Relaxed structures: MgPb3Se2Te2

Biaxial strain was applied to MgPb3Se2Te2 in the (10-10) plane. Positive strain is tensile. Indices refer to the conventional cell of the ordered crystal (R3m). The atoms and the rest of the lattice relaxed, so that the only stress is the imposed one.

MgPb3Se2Te2 (R3m), relaxed in HSE06 (VASP):
{"group": "R3m", "cell": {"a": 4.359, "c": 43.254}, "sites": [["Mg", "3a", 0, 0, 0.9962], ["Pb", "3a", 0, 0, 0.2554], ["Pb", "3a", 0, 0, 0.4964], ["Pb", "3a", 0, 0, 0.7481], ["Se", "3a", 0, 0, 0.124], ["Se", "3a", 0, 0, 0.633], ["Te", "3a", 0, 0, 0.3694], ["Te", "3a", 0, 0, 0.8775]]}

MgPb3Se2Te2 (R3m), -1% biaxial strain in the (10-10) plane, relaxed in HSE06 (VASP):
{"group": "Cm", "cell": {"a": 7.62, "b": 4.315, "c": 14.51, "beta": 100.33}, "sites": [["Mg", "2a", 0.0029, 0, 0.0104], ["Pb", "2a", 0.0028, 0.5, 0.5103], ["Pb", "2a", 0.2458, 0.5, 0.2329], ["Pb", "2a", 0.2513, 0, 0.7552], ["Se", "2a", 0.3705, 0, 0.1018], ["Se", "2a", 0.3751, 0.5, 0.6288], ["Te", "2a", 0.1236, 0, 0.3679], ["Te", "2a", 0.128, 0.5, 0.8927]]}

MgPb3Se2Te2 (R3m), -1% biaxial strain in the (10-10) plane, relaxed in PBEsol (VASP):
{"group": "Cm", "cell": {"a": 7.57, "b": 4.284, "c": 14.343, "beta": 100.49}, "sites": [["Mg", "2a", 0.4972, 0.5, 0.9901], ["Pb", "2a", 0.2495, 0.5, 0.2464], ["Pb", "2a", 0.2544, 0, 0.7675], ["Pb", "2a", 0.497, 0, 0.49], ["Se", "2a", 0.1242, 0, 0.3703], ["Se", "2a", 0.1302, 0.5, 0.8974], ["Te", "2a", 0.3712, 0, 0.107], ["Te", "2a", 0.3763, 0.5, 0.6313]]}

MgPb3Se2Te2 (R3m), -2% biaxial strain in the (10-10) plane, relaxed in HSE06 (VASP):
{"group": "Cm", "cell": {"a": 7.697, "b": 4.272, "c": 14.384, "beta": 100.78}, "sites": [["Mg", "2a", 0.499, 0.5, 0.9904], ["Pb", "2a", 0.2494, 0.5, 0.2453], ["Pb", "2a", 0.2532, 0, 0.7677], ["Pb", "2a", 0.4979, 0, 0.4901], ["Se", "2a", 0.1254, 0, 0.3706], ["Se", "2a", 0.1255, 0.5, 0.8976], ["Te", "2a", 0.3747, 0, 0.1067], ["Te", "2a", 0.375, 0.5, 0.6317]]}

MgPb3Se2Te2 (R3m), -2% biaxial strain in the (10-10) plane, relaxed in PBEsol (VASP):
{"group": "Cm", "cell": {"a": 7.647, "b": 4.241, "c": 14.223, "beta": 101.04}, "sites": [["Mg", "2a", 0.498, 0.5, 0.9903], ["Pb", "2a", 0.2503, 0.5, 0.2466], ["Pb", "2a", 0.253, 0, 0.7678], ["Pb", "2a", 0.4971, 0, 0.49], ["Se", "2a", 0.1249, 0, 0.3701], ["Se", "2a", 0.1279, 0.5, 0.8973], ["Te", "2a", 0.3734, 0, 0.1067], ["Te", "2a", 0.3754, 0.5, 0.6312]]}

MgPb3Se2Te2 (R3m), -2% biaxial strain in the (10-10) plane, relaxed in r2SCAN (VASP):
{"group": "Cm", "cell": {"a": 7.715, "b": 4.281, "c": 14.446, "beta": 100.77}, "sites": [["Mg", "2a", 0.499, 0.5, 0.9905], ["Pb", "2a", 0.2499, 0.5, 0.2457], ["Pb", "2a", 0.2525, 0, 0.7673], ["Pb", "2a", 0.4976, 0, 0.4899], ["Se", "2a", 0.1256, 0.5, 0.8978], ["Se", "2a", 0.1256, 0, 0.3705], ["Te", "2a", 0.3749, 0.5, 0.6315], ["Te", "2a", 0.375, 0, 0.1067]]}

MgPb3Se2Te2 (R3m), -3% biaxial strain in the (10-10) plane, relaxed in HSE06 (VASP):
{"group": "Cm", "cell": {"a": 7.914, "b": 4.228, "c": 14.229, "beta": 100.63}, "sites": [["Mg", "2a", 0.4702, 0.5, 0.0017], ["Pb", "2a", 0.2396, 0, 0.7512], ["Pb", "2a", 0.2488, 0.5, 0.2305], ["Pb", "2a", 0.4975, 0, 0.5075], ["Se", "2a", 0.3806, 0.5, 0.6327], ["Se", "2a", 0.4049, 0, 0.1093], ["Te", "2a", 0.1188, 0.5, 0.8953], ["Te", "2a", 0.1396, 0, 0.3717]]}

MgPb3Se2Te2 (R3m), -3% biaxial strain in the (10-10) plane, relaxed in PBEsol (VASP):
{"group": "Cm", "cell": {"a": 7.726, "b": 4.198, "c": 14.105, "beta": 101.61}, "sites": [["Mg", "2a", 0.4989, 0.5, 0.9904], ["Pb", "2a", 0.251, 0.5, 0.2467], ["Pb", "2a", 0.2518, 0, 0.7682], ["Pb", "2a", 0.4973, 0, 0.4899], ["Se", "2a", 0.1254, 0.5, 0.8973], ["Se", "2a", 0.1256, 0, 0.3699], ["Te", "2a", 0.3746, 0.5, 0.6311], ["Te", "2a", 0.3755, 0, 0.1065]]}

MgPb3Se2Te2 (R3m), -3% biaxial strain in the (10-10) plane, relaxed in r2SCAN (VASP):
{"group": "Cm", "cell": {"a": 7.964, "b": 4.237, "c": 14.285, "beta": 100.52}, "sites": [["Mg", "2a", 0.4653, 0.5, 0.0009], ["Pb", "2a", 0.2369, 0, 0.7503], ["Pb", "2a", 0.2506, 0.5, 0.231], ["Pb", "2a", 0.4973, 0, 0.5076], ["Se", "2a", 0.381, 0.5, 0.6328], ["Se", "2a", 0.4095, 0, 0.11], ["Te", "2a", 0.1175, 0.5, 0.8952], ["Te", "2a", 0.1418, 0, 0.3722]]}

MgPb3Se2Te2 (R3m), -3% biaxial strain in the (10-10) plane, other dimensions held, relaxed in HSE06 (VASP):
{"group": "Cm", "cell": {"a": 7.55, "b": 4.228, "c": 14.211, "beta": 100.2}, "sites": [["Mg", "2a", 0.002, 0, 0.0096], ["Pb", "2a", 0.0027, 0.5, 0.5097], ["Pb", "2a", 0.2469, 0.5, 0.2317], ["Pb", "2a", 0.2506, 0, 0.7546], ["Se", "2a", 0.3725, 0, 0.1023], ["Se", "2a", 0.3747, 0.5, 0.6298], ["Te", "2a", 0.1244, 0, 0.3684], ["Te", "2a", 0.1262, 0.5, 0.8939]]}

MgPb3Se2Te2 (R3m), -3% biaxial strain in the (10-10) plane, other dimensions held, relaxed in PBEsol (VASP):
{"group": "Cm", "cell": {"a": 7.496, "b": 4.198, "c": 14.043, "beta": 100.25}, "sites": [["Mg", "2a", 0.4975, 0.5, 0.9902], ["Pb", "2a", 0.2501, 0.5, 0.2464], ["Pb", "2a", 0.2533, 0, 0.7685], ["Pb", "2a", 0.497, 0, 0.4902], ["Se", "2a", 0.1248, 0, 0.3697], ["Se", "2a", 0.1285, 0.5, 0.8977], ["Te", "2a", 0.373, 0, 0.1061], ["Te", "2a", 0.3757, 0.5, 0.6313]]}

MgPb3Se2Te2 (R3m), -3% biaxial strain in the (10-10) plane, other dimensions held, relaxed in r2SCAN (VASP):
{"group": "Cm", "cell": {"a": 7.566, "b": 4.237, "c": 14.272, "beta": 100.18}, "sites": [["Mg", "2a", 0.0018, 0, 0.0095], ["Pb", "2a", 0.0029, 0.5, 0.5099], ["Pb", "2a", 0.2471, 0.5, 0.2319], ["Pb", "2a", 0.2503, 0, 0.7542], ["Se", "2a", 0.3723, 0, 0.1021], ["Se", "2a", 0.3748, 0.5, 0.63], ["Te", "2a", 0.1244, 0, 0.3685], ["Te", "2a", 0.1263, 0.5, 0.8939]]}
